Relaxed structures: ZrPtS2Se2

Shear strain was applied to ZrPtS2Se2 between [1-100] and [11-20]. The strain is the decrease of the right angle between them, in hundredths of a radian. Only the atoms relaxed in the strained cells.

ZrPtS2Se2 (P-3m1), +2.25% shear strain between [1-100] and [11-20], relaxed in PBE+D3(BJ):
{"group": "P-1", "cell": {"a": 3.624, "b": 3.66, "c": 21.703, "alpha": 90.0, "beta": 90.0, "gamma": 119.03}, "sites": [["Pt", "2i", 0.0001, 0.9974, 0.7584], ["S", "2i", 0.3334, 0.6639, 0.0669], ["S", "2i", 0.3335, 0.6608, 0.8131], ["Se", "2i", 0.3333, 0.665, 0.3023], ["Se", "2i", 0.3334, 0.6632, 0.5756], ["Zr", "1a", 0, 0, 0], ["Zr", "1b", 0, 0, 0.5]]}

ZrPtS2Se2 (P-3m1), +4.5% shear strain between [1-100] and [11-20], relaxed in PBE+D3(BJ):
{"group": "P-1", "cell": {"a": 3.589, "b": 3.661, "c": 21.703, "alpha": 90.0, "beta": 90.0, "gamma": 118.05}, "sites": [["Pt", "2i", 0.0002, 0.9936, 0.7584], ["S", "2i", 0.3337, 0.6613, 0.0669], ["S", "2i", 0.3338, 0.6539, 0.8132], ["Se", "2i", 0.3333, 0.6645, 0.3023], ["Se", "2i", 0.3337, 0.6598, 0.5756], ["Zr", "1a", 0, 0, 0], ["Zr", "1b", 0, 0, 0.5]]}

ZrPtS2Se2 (P-3m1), +6.75% shear strain between [1-100] and [11-20], relaxed in PBE+D3(BJ):
{"group": "P-1", "cell": {"a": 3.554, "b": 3.662, "c": 21.703, "alpha": 90.0, "beta": 90.0, "gamma": 117.07}, "sites": [["Pt", "2i", 0.0003, 0.9906, 0.7585], ["S", "2i", 0.3342, 0.6588, 0.0669], ["S", "2i", 0.3342, 0.6477, 0.8133], ["Se", "2i", 0.3334, 0.6633, 0.3022], ["Se", "2i", 0.3342, 0.6564, 0.5756], ["Zr", "1a", 0, 0, 0], ["Zr", "1b", 0, 0, 0.5]]}
